Relaxed structures: YAu

Films of YAu with (110) faces were cut to different thicknesses. Each has the bulk's composition, and bare surfaces. The in-plane lattice was held at the bulk's, and all atoms relaxed.

The (110) surface of YAu (Pm-3m), 5.1 Å film, relaxed in PBE (VASP):
4
Lattice="3.6034 0 0 0 5.096 0 0 0 15.5477" pbc="T T F"
Y 0 2.548 6.51
Au 1.802 0 6.73
Au 1.802 2.548 8.818
Y 0 0 9.037

The (110) surface of YAu (Pm-3m), 7.6 Å film, relaxed in PBE (VASP):
6
Lattice="3.6034 0 0 0 5.096 0 0 0 18.0955" pbc="T T F"
Y 0 2.548 6.517
Au 1.802 0 6.684
Y 0 0 9.048
Au 1.802 2.548 9.048
Au 1.802 0 11.411
Y 0 2.548 11.578

The (110) surface of YAu (Pm-3m), 10.2 Å film, relaxed in PBE (VASP):
8
Lattice="3.6034 0 0 0 5.096 0 0 0 20.6432" pbc="T T F"
Y 0 2.548 6.484
Au 1.802 0 6.711
Au 1.802 2.548 8.91
Y 0 0 9.079
Y 0 2.548 11.565
Au 1.802 0 11.733
Au 1.802 2.548 13.932
Y 0 0 14.159

The (110) surface of YAu (Pm-3m), 12.7 Å film, relaxed in PBE (VASP):
10
Lattice="3.6034 0 0 0 5.096 0 0 0 23.1909" pbc="T T F"
Y 0 2.548 6.501
Au 1.802 0 6.712
Au 1.802 2.548 8.967
Y 0 0 9.078
Au 1.802 0 11.595
Y 0 2.548 11.595
Y 0 0 14.113
Au 1.802 2.548 14.224
Au 1.802 0 16.479
Y 0 2.548 16.69
